Cubic HfScIr2 from first principles

This crystal was modelled from HfMnIr2 (Fm-3m) by replacing Mn by Sc, then rearranging the Sc and Hf atoms into a pattern of space group Pm-3m.

Method
r2SCAN: meta-GGA DFT (our DFT code), gave the structure
HSE06: hybrid DFT (our DFT code), at the r2SCAN geometry
PBEsol: plane-wave DFT (our DFT code), relaxed for itself

Computing times, on virtual CPUs of a shared AMD EPYC server
Method | k-points | One run
r2SCAN (our DFT code) | 5×5×5 | 48 s on 1 CPU
r2SCAN (GPAW) | 5×5×5 | not given
PBEsol (our DFT code) | 5×5×5 | 31 s on 1 CPU
MS-B86bl (VASP) | 5×5×5 | not given
r2SCAN+rVV10 (our DFT code) | 5×5×5 | 47 s on 1 CPU
HSE06 (our DFT code) | 5×5×5 | 63 s on 12 CPUs
One run is the wall time to compute the 16-atom cell from scratch, at fixed geometry with those k-points, plus any analysis of its bands, orbitals and charges, which differs between methods.

A machine-learned potential finds that this structure, once disturbed, distorts and gains at least 16 meV per atom. HSE06 tends to make a metal's bands too wide and its moments too large, so a GGA is often nearer to measurement. The density of states is a broadened average over interpolated bands, and can be 20% or more from the value at the Fermi level itself. The k-mesh alone can make changes of about 3% in the density of states, so its trend here is hardly resolved.

Properties
Property | r2SCAN | HSE06 | PBEsol
Formation energy (eV/atom) | −1.055 | n/a | −0.936
Volume per atom (Å³) | 17.12 | n/a | 16.77
Bulk modulus (GPa) | n/a | n/a | 191
Density of states within 0.4 eV of E_F (states/eV per atom) | 0.68 | 0.58 | 0.70

It has no band gap in r2SCAN. It has none in HSE06 either.

Stability
At 0 K, PBEsol finds no imaginary vibration at the zone centre. In r2SCAN another ordering, of space group Fm-3m, lies 4 meV/atom lower.

Structure
The crystal is cubic (Pm-3m). Its primitive cell in fractional coordinates:
a, b, c = 6.495, 6.495, 6.495 Å; α, β, γ = 90°, 90°, 90°
Sc 0.5 0.5 0.5
Sc 0.5 0 0
Sc 0 0.5 0
Sc 0.5 0.5 0
Hf 0 0 0.5
Hf 0 0 0
Hf 0 0.5 0.5
Hf 0.5 0 0.5
Ir 0.7522 0.7522 0.2522
Ir 0.7522 0.2478 0.7478
Ir 0.2478 0.7522 0.7478
Ir 0.2478 0.2478 0.2522
Ir 0.2478 0.2478 0.7478
Ir 0.2478 0.7522 0.2522
Ir 0.7522 0.2478 0.2522
Ir 0.7522 0.7522 0.7478